Relaxed structures: CuAsS

One point defect at a time was put into CuAsS: S vacancy; Cu interstitial; As interstitial. The perfect cell has 24 atoms. Its lattice was held, and the atoms relaxed.

A neutral S vacancy in CuAsS (Pnma), 24-atom cell, relaxed in r2SCAN:
23
Lattice="0 3.7714 5.4069 0 -3.7714 5.4069 11.3418 0 0" pbc="T T T"
S 7.611 0.891 1.737
As 11.285 1.033 1.957
Cu 3.694 0.957 2.334
Cu 7.615 -0.943 3.068
As 0.232 -0.943 3.477
S 3.778 -0.943 3.617
S 9.466 -0.943 4.357
As 5.82 -0.943 4.583
As 5.833 2.829 4.576
Cu 1.89 2.829 4.916
Cu 2.005 -0.943 5.068
Cu 9.437 -2.4 6.003
Cu 9.437 0.514 6.003
As 5.518 -2.829 6.208
As 5.518 0.944 6.208
S 1.957 -2.856 6.306
S 1.957 0.97 6.306
S 7.611 0.994 7.144
As 11.285 0.852 7.364
Cu 3.694 0.929 7.741
Cu 7.368 -0.943 8.217
S 3.764 -0.943 9.036
As 11.237 -0.943 9.059

A neutral S vacancy in CuAsS (Pnma), 24-atom cell, relaxed in PBE:
23
Lattice="0 3.8267 5.461 0 -3.8267 5.461 11.4304 0 0" pbc="T T T"
S 7.666 0.897 1.765
As 11.378 1.057 1.983
Cu 3.705 0.967 2.374
Cu 7.686 -0.957 3.09
As 0.243 -0.957 3.517
S 3.802 -0.957 3.643
S 9.538 -0.957 4.41
As 5.867 -0.957 4.632
As 5.885 2.87 4.607
Cu 1.927 2.87 4.972
Cu 2.037 -0.957 5.145
Cu 9.498 -2.405 6.083
Cu 9.498 0.492 6.083
As 5.551 -2.877 6.261
As 5.551 0.964 6.261
S 1.982 -2.902 6.353
S 1.982 0.989 6.353
S 7.666 1.016 7.226
As 11.378 0.857 7.444
Cu 3.705 0.946 7.835
Cu 7.406 -0.957 8.242
S 3.792 -0.957 9.107
As 11.35 -0.957 9.151

A neutral Cu interstitial in CuAsS (Pnma), 24-atom cell, relaxed in r2SCAN:
25
Lattice="0 3.7714 5.4069 0 -3.7714 5.4069 11.3418 0 0" pbc="T T T"
S 7.591 0.941 1.75
As 11.137 0.928 1.911
Cu 3.681 0.814 2.38
Cu 7.722 -0.943 3.013
As 0.159 -0.943 3.488
S 3.8 -0.943 3.73
S 9.435 2.829 4.443
S 9.458 -0.943 4.474
As 5.852 2.829 4.534
As 5.946 -0.943 4.604
Cu 1.937 2.829 5.015
Cu 1.924 -0.943 5.065
Cu 9.365 -2.84 5.748
Cu 9.365 0.954 5.748
As 5.535 -2.875 6.172
As 5.535 0.989 6.172
S 1.874 -2.856 6.359
S 1.874 0.971 6.359
Cu 3.975 -0.943 6.52
S 7.591 0.944 7.157
As 11.137 0.958 7.318
Cu 3.681 1.072 7.787
Cu 7.667 -0.943 8.429
As 0.147 -0.943 8.879
S 3.75 -0.943 9.044

A neutral Cu interstitial in CuAsS (Pnma), 24-atom cell, relaxed in PBE:
25
Lattice="0 3.8267 5.461 0 -3.8267 5.461 11.4304 0 0" pbc="T T T"
S 7.661 0.951 1.785
As 11.217 0.935 1.929
Cu 3.682 0.827 2.407
Cu 7.802 -0.957 3.038
As 0.167 -0.957 3.537
S 3.816 -0.957 3.745
S 9.53 -0.957 4.54
S 9.499 2.87 4.5
As 5.894 2.87 4.554
As 5.976 -0.957 4.657
Cu 1.971 -0.957 5.148
Cu 1.954 2.87 5.073
Cu 9.422 -2.885 5.791
Cu 9.422 0.971 5.791
As 5.578 -2.935 6.24
As 5.578 1.022 6.24
S 1.885 -2.903 6.406
S 1.885 0.989 6.406
Cu 4.084 -0.957 6.608
S 7.661 0.962 7.246
As 11.217 0.978 7.39
Cu 3.682 1.086 7.868
Cu 7.743 -0.957 8.491
As 0.143 -0.957 8.966
S 3.764 -0.957 9.107

A neutral As interstitial in CuAsS (Pnma), 24-atom cell, relaxed in r2SCAN:
25
Lattice="0 3.7714 5.4069 0 -3.7714 5.4069 11.3418 0 0" pbc="T T T"
S 7.576 0.899 1.709
As 11.142 0.962 1.866
Cu 3.62 0.869 2.288
Cu 7.63 -0.944 3.04
As 0.118 -0.944 3.459
S 3.724 -0.944 3.622
S 9.417 -0.944 4.433
S 9.464 2.827 4.402
As 5.802 -0.944 4.542
As 6.448 2.827 4.695
Cu 1.917 -0.944 4.985
Cu 1.806 2.827 5.252
Cu 9.349 -2.839 5.712
Cu 9.349 0.951 5.712
As 5.498 -2.906 6.112
As 5.498 1.017 6.112
S 1.823 -2.804 6.286
S 1.823 0.916 6.286
S 7.576 0.984 7.116
As 11.142 0.921 7.273
Cu 3.62 1.014 7.695
Cu 8.002 -0.944 8.115
As 5.126 -0.944 8.179
S 2.978 -0.944 8.797
As 0.16 -0.944 8.921

A neutral As interstitial in CuAsS (Pnma), 24-atom cell, relaxed in PBE:
25
Lattice="0 3.8267 5.461 0 -3.8267 5.461 11.4304 0 0" pbc="T T T"
S 7.643 0.918 1.735
As 11.221 0.978 1.88
Cu 3.63 0.893 2.333
Cu 7.708 -0.958 3.046
As 0.121 -0.958 3.487
S 3.746 -0.958 3.642
S 9.487 -0.958 4.483
S 9.535 2.869 4.45
As 5.849 -0.958 4.579
As 6.51 2.869 4.771
Cu 1.944 -0.958 5.045
Cu 1.849 2.869 5.327
Cu 9.405 -2.882 5.744
Cu 9.405 0.966 5.744
As 5.537 -2.937 6.183
As 5.537 1.021 6.183
S 1.839 -2.842 6.339
S 1.839 0.925 6.339
S 7.643 0.993 7.196
As 11.221 0.933 7.341
Cu 3.63 1.018 7.794
Cu 8.058 -0.958 8.2
As 5.185 -0.958 8.259
S 2.984 -0.958 8.871
As 0.18 -0.958 9.004
